Relaxed structures: TlSnCl3

One point defect at a time was put into TlSnCl3: Sn interstitial; Kr interstitial. The perfect cell has 30 atoms. Its lattice was held, and the atoms relaxed.

TlSnCl3 (P-1), relaxed in r2SCAN+rVV10 (our DFT code):
{"group": "P-1", "cell": {"a": 4.111, "b": 8.458, "c": 8.514, "alpha": 93.5, "beta": 90.0, "gamma": 104.06}, "sites": [["Cl", "2i", 0.101, 0.2022, 0.0277], ["Cl", "2i", 0.2478, 0.4957, 0.686], ["Cl", "2i", 0.443, 0.8861, 0.3193], ["Sn", "2i", 0.3243, 0.6483, 0.1168], ["Tl", "2i", 0.1111, 0.222, 0.4014]]}

TlSnCl3 (P-1), relaxed in LDA (CP2K):
{"group": "P-1", "cell": {"a": 4.055, "b": 8.273, "c": 8.315, "alpha": 94.19, "beta": 90.0, "gamma": 104.19}, "sites": [["Cl", "2i", 0.1009, 0.2006, 0.025], ["Cl", "2i", 0.2498, 0.4986, 0.6854], ["Cl", "2i", 0.4438, 0.8874, 0.3275], ["Sn", "2i", 0.3213, 0.6434, 0.1183], ["Tl", "2i", 0.1089, 0.2183, 0.3985]]}

A neutral Sn interstitial in TlSnCl3 (P-1), 30-atom cell, relaxed in r2SCAN+rVV10 (our DFT code):
31
Lattice="0.5522 -4.1107 -8.4964 -8.2047 -6.1657 -0.0165 -8.2048 6.1658 -0.0163" pbc="T T T"
Cl -6.034 -6.633 -8.111
Sn -8.199 -3.942 -8.101
Cl -5.88 -1.462 -7.885
Sn -11.045 -4.355 -7.843
Sn -10.709 -0.009 -7.553
Sn -2.453 -2.122 -7.472
Cl -11.76 -2.462 -6.065
Cl -8.753 -8.217 -5.821
Cl -11.382 -5.881 -5.796
Cl -3.904 -4.151 -5.838
Cl -8.928 -0.048 -5.755
Cl -7.948 -3.864 -5.621
Tl -6.197 1.934 -5.221
Tl -5.986 -6.307 -4.969
Tl -5.701 -1.762 -4.736
Tl -9.825 -2.253 -3.613
Tl -9.893 2.141 -3.572
Tl -9.709 -6.073 -3.137
Cl -6.785 -4.021 -2.78
Cl -11.938 -0.092 -2.849
Cl -7.18 3.965 -2.841
Cl -7.386 0.004 -2.715
Cl -4.192 1.906 -2.664
Cl -3.761 -1.894 -2.454
Sn -13.398 -2.101 -1.246
Sn -5.124 -4.226 -0.954
Cl -9.844 -2.563 -0.543
Sn -5.942 0.049 -0.548
Cl -9.561 2.565 -0.443
Cl -1.724 -0.041 -0.059
Cl -14.911 0.059 -0.093

A neutral Sn interstitial in TlSnCl3 (P-1), 30-atom cell, relaxed in rVV10 (our DFT code):
31
Lattice="0.397 -4.2394 -8.6488 -8.0943 -6.3582 -0.1599 -8.0946 6.3586 -0.1592" pbc="T T T"
Cl -14.423 -4.215 -8.79
Sn -8.021 -4.114 -8.428
Cl -6.058 -6.712 -8.304
Sn -10.924 -4.503 -8.211
Cl -5.855 -1.616 -8.113
Sn -10.623 -0.042 -7.801
Sn -2.511 -2.17 -7.561
Cl -11.713 -2.5 -6.381
Cl -8.593 -8.461 -6.106
Cl -11.45 -6.081 -6.12
Cl -8.732 -0.026 -6.05
Cl -3.898 -4.266 -6.001
Cl -7.979 -4.154 -5.833
Tl -6.159 2.045 -5.373
Tl -5.945 -6.52 -5.141
Tl -5.843 -1.966 -4.978
Tl -9.762 -2.279 -3.888
Tl -9.775 2.224 -3.824
Tl -9.626 -6.275 -3.515
Cl -11.796 -0.024 -3.063
Cl -7.266 4.202 -2.983
Cl -7.327 -0.003 -2.933
Cl -6.977 -4.238 -2.832
Cl -4.189 1.975 -2.731
Cl -3.918 -1.988 -2.537
Sn -13.371 -2.011 -1.423
Sn -5.183 -4.358 -1.042
Sn -5.521 0.063 -0.981
Cl -9.786 -2.548 -0.776
Cl -9.498 2.554 -0.673
Cl -1.83 -0.021 -0.264

A neutral Sn interstitial in TlSnCl3 (P-1), 30-atom cell, relaxed in LDA (CP2K):
31
Lattice="0.5914 -4.055 -8.2935 -8.0202 -6.0825 0.0338 -8.0202 6.0825 0.0338" pbc="T T T"
Cl -5.854 -6.504 -7.917
Sn -7.875 -3.824 -7.93
Sn -10.664 -4.309 -7.655
Cl -5.675 -1.438 -7.599
Sn -2.409 -2.091 -7.259
Sn -10.437 -0.017 -7.292
Cl -11.511 -2.404 -5.85
Cl -3.812 -4.081 -5.693
Cl -8.518 -8.081 -5.574
Cl -11.136 -5.811 -5.581
Cl -8.669 -0.081 -5.489
Cl -7.78 -3.861 -5.435
Tl -5.977 1.878 -5.063
Tl -5.838 -6.249 -4.848
Tl -5.624 -1.776 -4.579
Tl -9.626 -2.274 -3.475
Tl -9.636 2.111 -3.448
Tl -9.459 -6.015 -2.998
Cl -7.032 3.913 -2.782
Cl -6.665 -4.029 -2.692
Cl -11.632 -0.077 -2.691
Cl -7.223 0.007 -2.637
Cl -4.073 1.814 -2.529
Cl -3.746 -1.86 -2.281
Sn -13.104 -2.024 -1.099
Sn -4.964 -4.161 -0.907
Sn -5.658 0.056 -0.552
Cl -9.638 -2.452 -0.441
Cl -9.286 2.628 -0.426
Cl -14.576 0.023 0.021
Cl -1.646 -0.03 -0.013

A neutral Kr interstitial in TlSnCl3 (P-1), 30-atom cell, relaxed in r2SCAN+rVV10 (our DFT code):
31
Lattice="0.5522 -4.1107 -8.4964 -8.2047 -6.1657 -0.0165 -8.2048 6.1658 -0.0163" pbc="T T T"
Cl -0.954 -4.483 -8.4
Kr -6.915 -4.384 -8.177
Cl -9.279 -1.915 -8.069
Cl -6.631 -7.713 -7.851
Sn -2.613 -2.017 -7.318
Sn -10.821 0.03 -7.215
Sn -11.02 -3.974 -7.044
Tl -6.711 2.111 -6.268
Cl -4.047 -3.754 -5.932
Cl -3.844 -0.129 -5.888
Tl -6.484 -1.826 -5.743
Cl -9.108 -4.195 -5.419
Cl -0.925 -2.097 -5.446
Tl -6.114 -6.1 -5.28
Cl -11.897 -1.905 -5.27
Cl -9.154 0.276 -5.315
Cl -14.863 -2.447 -3.559
Tl -9.469 -1.921 -3.153
Cl -6.516 0.03 -3.154
Tl -8.951 -6.31 -2.954
Cl -6.792 -3.672 -2.955
Cl -11.917 0.647 -2.898
Cl -11.483 -4.588 -2.815
Cl -3.428 -1.955 -2.778
Tl -9.247 2.122 -2.704
Sn -12.862 -2.061 -2.031
Sn -4.627 -0.097 -1.481
Sn -5.151 -4.097 -1.079
Cl -14.477 -0.297 -0.826
Cl -5.94 2.56 -0.355
Cl -10.371 -1.606 -0.108

A neutral Kr interstitial in TlSnCl3 (P-1), 30-atom cell, relaxed in rVV10 (our DFT code):
31
Lattice="0.397 -4.2394 -8.6488 -8.0943 -6.3582 -0.1599 -8.0946 6.3586 -0.1592" pbc="T T T"
Cl -1.142 -4.488 -8.609
Cl -9.259 -1.967 -8.539
Kr -6.97 -4.546 -8.414
Cl -6.666 -7.893 -8.088
Sn -10.796 0.028 -7.593
Sn -2.602 -2.039 -7.475
Sn -10.935 -4.127 -7.358
Tl -6.64 2.301 -6.315
Cl -4.081 -3.942 -6.168
Tl -6.46 -1.917 -5.953
Cl -3.934 -0.074 -6.016
Cl -8.987 -4.34 -5.69
Cl -11.884 -2.024 -5.664
Cl -9.035 0.241 -5.723
Cl -0.982 -2.131 -5.471
Tl -6.157 -6.291 -5.446
Cl -14.815 -2.473 -3.7
Tl -9.348 -1.973 -3.492
Cl -6.614 0.039 -3.315
Cl -11.887 0.558 -3.309
Tl -8.889 -6.482 -3.117
Cl -11.391 -4.683 -3.139
Cl -6.839 -3.849 -3.078
Tl -9.259 2.13 -3.049
Cl -3.495 -2.05 -2.859
Sn -12.681 -2.097 -2.261
Sn -4.669 -0.023 -1.608
Sn -5.098 -4.24 -1.223
Cl -14.233 -0.349 -0.866
Cl -10.216 -1.707 -0.446
Cl -5.766 2.586 -0.347
